Relaxed structures: ZnSO4

Hydrostatic pressure was applied to ZnSO4. The atoms and the lattice relaxed at each pressure.

ZnSO4 (F-43m), unstable to distortion according to a learned potential, relaxed in PBEsol (VASP):
{"group": "F-43m", "cell": {"a": 7.788}, "sites": [["O", "16e", 0.1088, 0.1088, 0.1088], ["S", "4a", 0, 0, 0], ["Zn", "4c", 0.25, 0.25, 0.25]]}

ZnSO4 (F-43m), unstable to distortion according to a learned potential, relaxed in vdW-DF-cx (Quantum ESPRESSO):
{"group": "F-43m", "cell": {"a": 7.824}, "sites": [["O", "16e", 0.109, 0.109, 0.109], ["S", "4a", 0, 0, 0], ["Zn", "4c", 0.25, 0.25, 0.25]]}

ZnSO4 (F-43m), at 1.5 GPa, relaxed in PBEsol (VASP):
{"group": "F-43m", "cell": {"a": 7.74}, "sites": [["O", "16e", 0.1092, 0.1092, 0.1092], ["S", "4a", 0, 0, 0], ["Zn", "4c", 0.25, 0.25, 0.25]]}

ZnSO4 (F-43m), at 1.5 GPa, relaxed in vdW-DF-cx (Quantum ESPRESSO):
{"group": "F-43m", "cell": {"a": 7.775}, "sites": [["O", "16e", 0.1093, 0.1093, 0.1093], ["S", "4a", 0, 0, 0], ["Zn", "4c", 0.25, 0.25, 0.25]]}

ZnSO4 (F-43m), at 3 GPa, relaxed in PBEsol (VASP):
{"group": "F-43m", "cell": {"a": 7.697}, "sites": [["O", "16e", 0.1095, 0.1095, 0.1095], ["S", "4a", 0, 0, 0], ["Zn", "4c", 0.25, 0.25, 0.25]]}

ZnSO4 (F-43m), at 3 GPa, relaxed in vdW-DF-cx (Quantum ESPRESSO):
{"group": "F-43m", "cell": {"a": 7.731}, "sites": [["O", "16e", 0.1097, 0.1097, 0.1097], ["S", "4a", 0, 0, 0], ["Zn", "4c", 0.25, 0.25, 0.25]]}

ZnSO4 (F-43m), at 4.5 GPa, relaxed in PBEsol (VASP):
{"group": "F-43m", "cell": {"a": 7.657}, "sites": [["O", "16e", 0.1098, 0.1098, 0.1098], ["S", "4a", 0, 0, 0], ["Zn", "4c", 0.25, 0.25, 0.25]]}

ZnSO4 (F-43m), at 4.5 GPa, relaxed in vdW-DF-cx (Quantum ESPRESSO):
{"group": "F-43m", "cell": {"a": 7.69}, "sites": [["O", "16e", 0.11, 0.11, 0.11], ["S", "4a", 0, 0, 0], ["Zn", "4c", 0.25, 0.25, 0.25]]}

ZnSO4 (F-43m), at 6 GPa, relaxed in PBEsol (VASP):
{"group": "F-43m", "cell": {"a": 7.62}, "sites": [["O", "16e", 0.11, 0.11, 0.11], ["S", "4a", 0, 0, 0], ["Zn", "4c", 0.25, 0.25, 0.25]]}

ZnSO4 (F-43m), at 6 GPa, relaxed in vdW-DF-cx (Quantum ESPRESSO):
{"group": "F-43m", "cell": {"a": 7.653}, "sites": [["O", "16e", 0.1102, 0.1102, 0.1102], ["S", "4a", 0, 0, 0], ["Zn", "4c", 0.25, 0.25, 0.25]]}
